Relaxed structures: Ag4SSe

In Ag4SSe, one Ag atom in 16 was replaced by Zn or Pb. All runs used one cell of 24 atoms, in which the atoms and the lattice relaxed.

Ag4SSe (P4mm), relaxed in r2SCAN (our DFT code):
{"group": "P4mm", "cell": {"a": 5.832, "c": 4.153}, "sites": [["Ag", "4d", 0.2483, 0.2483, 0.9967], ["S", "1a", 0, 0, 0.6748], ["Se", "1b", 0.5, 0.5, 0.3532]]}

Ag4SSe (P4mm), relaxed in PBEsol (our DFT code):
{"group": "P4mm", "cell": {"a": 5.743, "c": 4.051}, "sites": [["Ag", "4d", 0.2514, 0.2514, 0.0041], ["S", "1b", 0.5, 0.5, 0.3332], ["Se", "1a", 0, 0, 0.6354]]}

Ag4SSe (P4mm), relaxed in BEEF-vdW (VASP):
{"group": "P4mm", "cell": {"a": 6.002, "c": 4.333}, "sites": [["Ag", "4d", 0.2481, 0.2481, 0.9967], ["S", "1a", 0, 0, 0.6956], ["Se", "1b", 0.5, 0.5, 0.3325]]}

Ag4SSe (P4mm), relaxed in r2SCAN+rVV10 (our DFT code):
{"group": "P4mm", "cell": {"a": 5.781, "c": 4.03}, "sites": [["Ag", "4d", 0.2517, 0.2517, 0.0033], ["S", "1b", 0.5, 0.5, 0.3429], ["Se", "1a", 0, 0, 0.6292]]}

Ag4SSe (P4mm), relaxed in r2SCAN0 (our DFT code):
{"group": "P4mm", "cell": {"a": 5.9, "c": 4.136}, "sites": [["Ag", "4d", 0.2518, 0.2518, 0.0031], ["S", "1b", 0.5, 0.5, 0.314], ["Se", "1a", 0, 0, 0.6588]]}

Zn substituting for Ag in Ag4SSe (P4mm), 1 in 16, relaxed in r2SCAN (our DFT code):
24
Lattice="0.5722 5.7187 -5.74 -0.7613 -5.7945 -5.8489 -7.5238 6.6915 0.1943" pbc="T T T"
Ag -3.938 3.33 -11.236
S -6.606 5.253 -9.912
Ag -0.783 -2.696 -8.639
Ag -0.226 0.133 -8.641
Ag -4.245 0.434 -8.411
Ag -3.877 3.331 -8.363
Ag -3.562 6.188 -8.352
Se -1.466 1.76 -7.121
Se -5.559 2.041 -6.866
Se -4.852 7.825 -6.844
Zn -7.707 1.137 -5.691
Ag 0.161 3.079 -5.668
Ag -4.059 0.481 -5.516
Ag -7.885 3.984 -5.536
Ag -7.573 6.848 -5.522
Ag -3.859 3.375 -5.443
Ag -3.422 6.229 -5.449
S -2.947 -1.11 -4.085
S -6.371 5.254 -4.1
S -2.288 4.613 -3.996
Ag -3.8 3.367 -2.565
Ag -7.866 3.98 -2.643
Ag -7.508 6.851 -2.642
Se -1.231 1.524 -1.074

Zn substituting for Ag in Ag4SSe (P4mm), 1 in 16, relaxed in PBEsol (our DFT code):
24
Lattice="0.5378 5.6341 -5.6517 -0.7467 -5.6834 -5.7368 -7.3241 6.5866 0.1602" pbc="T T T"
Ag -3.86 3.33 -11.084
S -6.385 5.11 -9.693
Ag -0.244 0.136 -8.507
Ag -0.688 -2.694 -8.435
Ag -4.143 0.469 -8.295
Ag -3.797 3.316 -8.253
Ag -3.492 6.132 -8.255
Se -1.478 1.758 -7.011
Se -5.47 2.047 -6.778
Se -4.793 7.783 -6.816
Ag -0.144 0.149 -5.59
Ag 0.139 3.054 -5.561
Ag -3.952 0.51 -5.453
Zn -7.615 1.08 -5.54
Ag -3.764 3.353 -5.384
Ag -7.695 3.866 -5.405
Ag -3.445 6.172 -5.395
S -6.172 5.206 -4.083
S -2.834 -1.065 -4.037
S -2.187 4.618 -4.019
Ag -3.58 3.319 -2.551
Ag -7.533 3.87 -2.583
Ag -7.325 6.689 -2.555
Se -1.304 1.536 -1.081

Zn substituting for Ag in Ag4SSe (P4mm), 1 in 16, relaxed in BEEF-vdW (VASP):
24
Lattice="0.5504 5.9161 -5.9327 -0.7866 -5.9867 -6.0429 -7.7926 6.9471 0.1699" pbc="T T T"
Ag -4.109 3.458 -11.629
S -6.959 5.488 -10.284
Ag -0.77 -2.798 -8.918
Ag -0.289 0.145 -8.936
Ag -4.383 0.464 -8.696
Ag -4.215 3.496 -8.667
Ag -3.72 6.418 -8.642
Se -1.479 1.827 -7.37
Se -4.977 8.121 -7.112
Se -5.677 2.039 -7.034
Ag -0.107 0.174 -5.911
Zn -7.96 1.22 -5.925
Ag 0.112 3.196 -5.856
Ag -4.084 0.481 -5.697
Ag -8.19 4.171 -5.75
Ag -3.985 3.492 -5.64
Ag -3.631 6.458 -5.64
S -6.699 5.497 -4.289
S -3.142 -1.184 -4.17
S -2.458 4.826 -4.175
Ag -8.152 4.16 -2.775
Ag -7.803 7.115 -2.778
Ag -3.894 3.5 -2.675
Se -1.207 1.593 -1.135

Zn substituting for Ag in Ag4SSe (P4mm), 1 in 16, relaxed in r2SCAN+rVV10 (our DFT code):
24
Lattice="0.581 5.6608 -5.6837 -0.7533 -5.7337 -5.7876 -7.2887 6.5947 0.1984" pbc="T T T"
Ag -3.831 3.346 -11.144
S -6.31 5.096 -9.737
Ag -0.254 0.099 -8.563
Ag -0.751 -2.734 -8.486
Ag -4.154 0.434 -8.369
Ag -3.803 3.315 -8.299
Ag -3.464 6.14 -8.324
Se -1.464 1.782 -7.085
Se -5.448 2.004 -6.786
Se -4.744 7.804 -6.84
Ag -0.401 -2.703 -5.602
Ag -0.132 0.155 -5.646
Zn -7.492 1.032 -5.557
Ag 0.136 3.062 -5.573
Ag -3.806 0.501 -5.511
Ag -3.767 3.379 -5.396
Ag -3.327 6.199 -5.435
S -6.094 5.206 -4.091
S -2.792 -1.121 -4.035
S -2.122 4.598 -4.005
Ag -0.033 0.096 -2.778
Ag -3.578 3.321 -2.551
Ag -7.437 3.833 -2.556
Se -1.26 1.449 -0.998

Zn substituting for Ag in Ag4SSe (P4mm), 1 in 16, relaxed in HSE06 (our DFT code):
24
Lattice="0.4878 5.9142 -5.9227 -0.782 -5.9518 -6.0077 -7.724 6.9618 0.1113" pbc="T T T"
Ag -4.109 3.353 -11.497
S -7.018 5.675 -10.428
Ag -0.312 0.287 -8.999
Ag -4.357 0.377 -8.548
Ag -4.058 3.383 -8.542
Ag -3.719 6.319 -8.504
Se -1.448 1.912 -7.425
Se -5.569 2.016 -6.991
Se -4.916 7.986 -6.988
Zn -7.891 1.378 -6.057
Ag 0.084 3.297 -5.961
Ag -8.114 4.347 -5.927
Ag -7.765 7.265 -5.903
Ag -4.264 0.392 -5.552
Ag -3.963 3.374 -5.523
Ag -3.688 6.328 -5.505
S -6.715 5.62 -4.41
S -3.174 -1.2 -4.117
S -2.533 4.723 -4.066
Ag -0.453 -2.632 -3.053
Ag -0.135 3.355 -3.022
Ag -7.729 7.282 -2.964
Ag -3.906 3.401 -2.577
Se -1.103 1.693 -1.25

Pb substituting for Ag in Ag4SSe (P4mm), 1 in 16, spin-polarized, relaxed in r2SCAN (our DFT code):
24
Lattice="0.2533 5.9826 -5.9599 -0.7494 -5.7039 -5.7575 -7.671 7.0267 -0.2099" pbc="T T T"
Ag -4.289 3.913 -11.663
Pb -0.716 0.305 -11.442
S -6.555 5.519 -10.096
Ag -7.71 10.257 -8.886
Ag -4.579 3.903 -8.751
Ag -8.146 4.385 -8.765
Ag -3.916 6.753 -8.797
Ag -4.434 0.938 -8.699
Ag -7.689 7.282 -8.738
Se -5.191 8.526 -7.499
Se -1.531 1.858 -7.122
Se -5.716 2.31 -7.025
Ag -4.242 6.745 -5.858
Ag -7.325 10.055 -5.94
Ag -4.061 3.78 -5.831
Ag -0.27 0.215 -5.659
Ag -4.032 0.785 -5.734
Ag -0.685 -2.607 -5.616
S -2.609 5.289 -4.628
S -6.69 5.674 -4.478
S -3.042 -0.92 -4.174
Ag -3.491 3.685 -2.924
Ag -0.319 0.176 -2.807
Se -1.601 2.046 -1.546

Pb substituting for Ag in Ag4SSe (P4mm), 1 in 16, spin-polarized, relaxed in PBEsol (our DFT code):
24
Lattice="0.2658 5.8888 -5.8686 -0.7369 -5.6084 -5.6611 -7.4974 6.8983 -0.2016" pbc="T T T"
Pb -0.66 0.316 -11.273
S -6.357 5.418 -9.929
Ag -7.536 10.064 -8.722
Ag -4.345 0.924 -8.562
Ag -4.482 3.847 -8.617
Ag -7.925 4.279 -8.597
Ag -7.516 7.142 -8.599
Se -5.103 8.404 -7.394
Se -1.52 1.807 -6.982
Se -5.621 2.275 -6.911
Ag -4.145 6.645 -5.776
Ag -7.674 7.106 -5.774
Ag -7.155 9.888 -5.828
Ag -3.914 0.78 -5.652
Ag -3.977 3.723 -5.737
Ag -4.443 -2.03 -5.618
Ag -0.681 -2.563 -5.506
S -2.535 5.209 -4.563
S -6.498 5.537 -4.372
S -2.945 -0.912 -4.102
Ag -3.403 3.628 -2.884
Ag -0.324 0.158 -2.759
Ag -4.076 0.764 -2.798
Se -1.604 2.018 -1.523

Pb substituting for Ag in Ag4SSe (P4mm), 1 in 16, spin-polarized, relaxed in BEEF-vdW (VASP):
24
Lattice="0.1536 6.1738 -6.1363 -0.7721 -5.8764 -5.9316 -7.974 7.3207 -0.2878" pbc="T T T"
Ag -4.592 4.089 -12.019
Pb -0.941 0.335 -11.783
S -6.98 5.876 -10.559
Ag -8.187 10.675 -9.23
Ag -8.457 4.632 -9.135
Ag -4.212 6.983 -9.098
Ag -8.096 7.61 -9.1
Ag -4.679 0.97 -8.979
Ag -4.639 4.017 -9.022
Se -5.43 8.734 -7.665
Se -1.582 1.89 -7.313
Se -5.928 2.474 -7.326
Ag -7.719 10.48 -6.203
Ag -4.31 6.977 -6.071
Ag -8.245 7.549 -6.126
Ag -4.291 3.925 -5.996
Ag -4.352 0.862 -5.934
Ag -0.722 -2.674 -5.814
S -2.823 5.432 -4.734
S -7.079 5.925 -4.668
S -3.245 -0.841 -4.391
Ag -3.694 3.789 -2.993
Ag -0.343 0.212 -2.901
Se -1.603 2.14 -1.631

Pb substituting for Ag in Ag4SSe (P4mm), 1 in 16, spin-polarized, relaxed in r2SCAN+rVV10 (our DFT code):
24
Lattice="0.3183 5.9229 -5.9092 -0.7418 -5.6464 -5.6994 -7.4777 6.9028 -0.1703" pbc="T T T"
Ag -4.113 3.839 -11.533
Pb -0.605 0.306 -11.345
S -6.305 5.399 -9.954
Ag -7.448 10.097 -8.765
Ag -3.743 6.654 -8.691
Ag -4.306 0.908 -8.602
Ag -4.437 3.821 -8.633
Ag -7.925 4.284 -8.638
Ag -7.466 7.152 -8.613
Se -5.039 8.479 -7.475
Se -1.522 1.847 -7.057
Se -5.6 2.234 -6.91
Ag -3.936 3.721 -5.762
Ag -4.182 6.675 -5.799
Ag -7.105 9.897 -5.843
Ag -0.647 -2.584 -5.554
Ag -0.225 0.213 -5.608
Ag -3.865 0.732 -5.648
S -2.476 5.248 -4.608
S -6.43 5.553 -4.396
S -2.906 -0.986 -4.071
Ag -3.357 3.65 -2.91
Ag -0.286 0.165 -2.78
Se -1.586 2.018 -1.524
